Monoclinic Al3Ga3AsP5 from first principles

Al3Ga3AsP5 was derived from InGaAs2 (Cm; itself made from InAs by substitution) by replacing In by Al, then replacing 83.3% of the As by P in an ordered pattern.

Method
VASP relaxed the cell in PBEsol, with PBE PAW potentials (Al, P, Ga_d, As), a 450 eV cutoff, Gaussian smearing of 0.02 eV. That geometry also served for the hybrid HSE06@PBE (GPAW). A copy was also relaxed with the machine-learned potential PET-MAD-S 1.6.

Computing times, on virtual CPUs of a shared server
Method | k-points | One run
PBEsol (VASP) | 6×3×6 | not given
r2SCAN+D3(BJ) (GPAW) | 6×3×6 | 5.9 min on 2 CPUs
HSE06@PBE (GPAW) | 3×2×3 | 2 min on 2 CPUs
PET-MAD-S 1.6 | n/a | under 1 s on 1 CPU
One run is the wall time to compute the 12-atom cell from scratch, at fixed geometry with those k-points, plus any analysis of its bands, orbitals and charges, which differs between methods.

The formation energy's elemental references include orthorhombic P.

Properties
Method | Band gap (eV) | Formation energy (eV/atom) | Volume per atom (Å³) | Bulk modulus (GPa)
PBEsol | 1.32 | −0.464 | 20.69 | n/a
HSE06@PBE | 2.16 | n/a | n/a | n/a
PET-MAD-S 1.6 | n/a | −0.609 | 20.78 | 77

In PBEsol the gap is indirect; the valence edge is mainly P p and As p; the conduction edge is mainly Ga p, P s and Al p.

Stability
At 0 K, PET-MAD-S 1.6 finds no imaginary vibration in a supercell of 24 atoms.

Structure
data_Al3Ga3AsP5
_symmetry_space_group_name_H-M 'Cm'
_symmetry_Int_Tables_number 8
_cell_length_a 16.901
_cell_length_b 3.886
_cell_length_c 7.77
_cell_angle_alpha 90
_cell_angle_beta 103.29
_cell_angle_gamma 90
loop_
_atom_site_label
_atom_site_fract_x
_atom_site_fract_y
_atom_site_fract_z
Ga1 0.4159 0 0.958
Ga2 0.752 0 0.6212
Ga3 0.0789 0 0.7895
P1 0.9984 0 0.0007
P2 0.3342 0 0.1682
P3 0.6668 0 0.3337
P4 0.9995 0 0.4976
P5 0.3344 0 0.6657
As1 0.6665 0 0.8339
Al1 0.7522 0 0.1322
Al2 0.0837 0 0.2915
Al3 0.4175 0 0.4579